Orthorhombic Nb2SeS from first principles

This crystal was built from NbS (P-6m2) by making a 2 + 2 superlattice of S and Se (10-10) planes, then rearranging the Se and S atoms into a pattern of space group Fmm2.

r2SCAN: meta-GGA DFT (VASP), gave the structure
PBEsol: plane-wave DFT (VASP), relaxed for itself
SevenNet-l3i5: machine-learned potential, relaxed for itself

Computing times, on virtual CPUs of a shared Intel Xeon server
Method | k-points | One run
r2SCAN (VASP) | 6×6×6 | 3.8 min on 12 CPUs
PBEsol (VASP) | 6×6×6 | 3.2 min on 6 CPUs
OFR2 (VASP) | 6×6×6 | 3 min on 6 CPUs
SevenNet-l3i5 | n/a | under 1 s on 1 CPU
One run is the wall time to compute the 16-atom cell from scratch, at fixed geometry with those k-points, plus any analysis of its bands, orbitals and charges, which differs between methods.

The formation energy's elemental references include the S8 molecule. The density of states is a broadened average over interpolated bands, and can be 20% or more from the value at the Fermi level itself.

The crystal is orthorhombic (Fmm2). Its primitive cell in extended XYZ format, in Å:
16
Lattice="-3.3689 3.3963 0 -3.3689 -3.3963 0 3.3689 0 11.6924" pbc="T T T"
Se -1.701 -1.698 0.93
Se -1.668 1.698 0.93
Se -3.369 -1.698 3.924
Se 0 -1.698 9.638
S -1.704 -1.698 6.758
S -1.665 1.698 6.758
S -3.369 1.698 3.886
S 0 1.698 9.619
Nb 0 3.357 11.56
Nb 0 0.039 11.56
Nb 0 -0.04 5.862
Nb -3.369 0.04 5.862
Nb -5.053 0 2.947
Nb -1.684 0 2.947
Nb 1.684 0 8.637
Nb -1.684 0 8.637

At 0 K, SevenNet-l3i5 finds a vibration that is very soft or unstable. In r2SCAN another ordering, of space group Pmm2, lies 42 meV/atom lower.

Method | Formation energy (eV/atom) | Volume per atom (Å³) | Bulk modulus (GPa) | Density of states within 0.4 eV of E_F (states/eV per atom)
r2SCAN | −0.851 | 16.72 | n/a | 0.64
PBEsol | −0.853 | 16.24 | n/a | 0.65
SevenNet-l3i5 | −0.701 | 17.29 | 142 | n/a

It has no band gap in r2SCAN, and the states at the Fermi level are mainly Nb d. The tight-binding model GFN1-xTB disagrees on the density of states within 0.4 eV of E_F, giving 1.87 states/eV per atom.